Relaxed structures: TlPF6

In strained TlPF6, one Tl atom in 4 was replaced by Cd or Pb. All runs used one cell of 32 atoms, in which the atoms and the lattice normal to the strained plane relaxed.

TlPF6 (R-3m), under -1% of biaxial strain in the (0001) plane (on the ordered crystal's own axes), relaxed in PBEsol (Quantum ESPRESSO):
{"group": "R-3m", "cell": {"a": 5.297, "c": 14.768}, "sites": [["F", "18h", 0.0431, 0.5215, 0.6029], ["P", "3a", 0, 0, 0], ["Tl", "3b", 0, 0, 0.5]]}

Cd substituting for Tl in TlPF6 (R-3m), under -1% of biaxial strain in the (0001) plane (on the ordered crystal's own axes), 1 in 4, spin-polarized, relaxed in PBEsol (Quantum ESPRESSO):
{"group": "R-3m", "cell": {"a": 10.593, "c": 14.6}, "sites": [["Cd", "3b", 0, 0, 0.5], ["F", "18h", 0.0726, 0.1452, 0.0645], ["F", "18h", 0.0959, 0.1917, 0.2657], ["F", "36i", 0.0198, 0.2571, 0.3963], ["P", "3a", 0, 0, 0], ["P", "9e", 0, 0.5, 0], ["Tl", "9d", 0, 0.5, 0.5]]}

Pb substituting for Tl in TlPF6 (R-3m), under -1% of biaxial strain in the (0001) plane (on the ordered crystal's own axes), 1 in 4, spin-polarized, relaxed in PBEsol (Quantum ESPRESSO):
32
Lattice="5.3124 2.6746 -4.8778 0.0158 -6.4994 -5.5724 -5.2808 2.6746 -4.844" pbc="T T T"
Tl 2.675 -2.484 -12.856
F 2.075 0.055 -11.414
F 0.229 -2.409 -11.208
F -1.428 0.059 -10.882
P 0.018 -3.818 -10.415
P 5.32 -3.821 -10.436
P 2.666 0.772 -10.079
F 3.886 -3.245 -9.914
F -1.356 -3.245 -9.76
F 1.201 1.416 -9.783
F -2.994 -0.642 -9.359
F 2.265 -0.546 -9.184
F 0.874 -3.242 -9.144
F -4.533 -3.116 -9.128
F -1.596 1.125 -8.821
F -0.191 3.999 -8.822
Tl 5.3 -0.585 -7.662
Pb 0.013 -0.561 -7.643
F 0.222 -5.142 -6.442
F 1.609 -2.252 -6.447
F -2.246 -0.585 -6.095
F 4.563 1.973 -6.136
F -0.852 2.104 -6.113
F 3.008 -0.486 -5.909
F -1.183 -2.548 -5.497
F 1.378 2.105 -5.495
F -3.856 2.102 -5.349
P 2.647 -1.902 -5.213
F 1.442 -1.188 -4.385
F -0.206 1.27 -4.049
F -2.057 -1.186 -3.866
Tl 2.628 1.307 -2.465
